Relaxed structures: Cd2TiGeO6

Biaxial strain was applied to Cd2TiGeO6 in the (0001) plane. Positive strain is tensile. Indices refer to the conventional cell of the ordered crystal (R3). The atoms and the rest of the lattice relaxed, so that the only stress is the imposed one.

Cd2TiGeO6 (R3), -2% biaxial strain in the (0001) plane, relaxed in PBE (Quantum ESPRESSO):
{"group": "R3", "cell": {"a": 5.154, "c": 15.379}, "sites": [["Cd", "3a", 0, 0, 0.3617], ["Cd", "3a", 0, 0, 0.634], ["Ge", "3a", 0, 0, 0.844], ["O", "9b", 0.0195, 0.3923, 0.4294], ["O", "9b", 0.0587, 0.7195, 0.906], ["Ti", "3a", 0, 0, 0.1541]]}

Cd2TiGeO6 (R3), -1% biaxial strain in the (0001) plane, relaxed in PBE (Quantum ESPRESSO):
{"group": "R3", "cell": {"a": 5.207, "c": 15.237}, "sites": [["Cd", "3a", 0, 0, 0.3672], ["Cd", "3a", 0, 0, 0.637], ["Ge", "3a", 0, 0, 0.1556], ["O", "9b", 0.0059, 0.6134, 0.4271], ["O", "9b", 0.0601, 0.3528, 0.9041], ["Ti", "3a", 0, 0, 0.8464]]}

Cd2TiGeO6 (R3), +1% biaxial strain in the (0001) plane, relaxed in PBE (Quantum ESPRESSO):
{"group": "R3", "cell": {"a": 5.312, "c": 14.965}, "sites": [["Cd", "3a", 0, 0, 0.3694], ["Cd", "3a", 0, 0, 0.6348], ["Ge", "3a", 0, 0, 0.1548], ["O", "9b", 0.0059, 0.6132, 0.4267], ["O", "9b", 0.0614, 0.3525, 0.9044], ["Ti", "3a", 0, 0, 0.8474]]}

Cd2TiGeO6 (R3), +2% biaxial strain in the (0001) plane, relaxed in PBE (Quantum ESPRESSO):
{"group": "R3", "cell": {"a": 5.365, "c": 14.837}, "sites": [["Cd", "3a", 0, 0, 0.3703], ["Cd", "3a", 0, 0, 0.6338], ["Ge", "3a", 0, 0, 0.1544], ["O", "9b", 0.0058, 0.6134, 0.4266], ["O", "9b", 0.0617, 0.3522, 0.9046], ["Ti", "3a", 0, 0, 0.848]]}

Cd2TiGeO6 (R3), +2% biaxial strain in the (0001) plane, other dimensions held, relaxed in PBE (Quantum ESPRESSO):
{"group": "R3", "cell": {"a": 5.365, "c": 15.099}, "sites": [["Cd", "3a", 0, 0, 0.3698], ["Cd", "3a", 0, 0, 0.6344], ["Ge", "3a", 0, 0, 0.155], ["O", "9b", 0.0058, 0.6136, 0.4274], ["O", "9b", 0.0612, 0.3518, 0.9038], ["Ti", "3a", 0, 0, 0.8473]]}
